Relaxed structures: Mo

The outermost plane of Mo on both faces of a (111) film of Mo was replaced by Fe, Nb or W. The film has 9 atoms in its cell. They relaxed, at the in-plane lattice that an earlier step gave it.

A (111) film of Mo, about 8 Å thick, relaxed in PBEsol (GPAW):
9
Lattice="4.4277 0 0 -2.2138 3.8345 0 0 0 20.2323" pbc="T T F"
Mo 2.214 1.278 6.766
Mo 0 2.556 7.473
Mo 0 0 8.189
Mo 2.214 1.278 9.216
Mo 0 2.556 10.116
Mo 0 0 11.016
Mo 2.214 1.278 12.043
Mo 0 2.556 12.759
Mo 0 0 13.466

A (111) film of Mo, about 8 Å thick, with Fe for the outermost Mo, spin-polarized, relaxed in PBEsol (GPAW):
9
Lattice="4.4277 0 0 -2.2138 3.8345 0 0 0 19.7044" pbc="T T F"
Fe 2.214 1.278 6.625
Mo 0 2.556 7.215
Mo 0 0 7.96
Mo 2.214 1.278 8.954
Mo 0 2.556 9.852
Mo 0 0 10.75
Mo 2.214 1.278 11.744
Mo 0 2.556 12.489
Fe 0 0 13.079

A (111) film of Mo, about 8 Å thick, with Nb for the outermost Mo, relaxed in PBEsol (GPAW):
9
Lattice="4.4277 0 0 -2.2138 3.8345 0 0 0 19.7044" pbc="T T F"
Nb 2.214 1.278 6.388
Mo 0 2.556 7.242
Mo 0 0 7.986
Mo 2.214 1.278 8.957
Mo 0 2.556 9.852
Mo 0 0 10.747
Mo 2.214 1.278 11.718
Mo 0 2.556 12.462
Nb 0 0 13.316

A (111) film of Mo, about 8 Å thick, with W for the outermost Mo, relaxed in PBEsol (GPAW):
9
Lattice="4.4277 0 0 -2.2138 3.8345 0 0 0 19.7044" pbc="T T F"
W 2.214 1.278 6.536
Mo 0 2.556 7.211
Mo 0 0 7.858
Mo 2.214 1.278 8.984
Mo 0 2.556 9.852
Mo 0 0 10.721
Mo 2.214 1.278 11.846
Mo 0 2.556 12.494
W 0 0 13.168
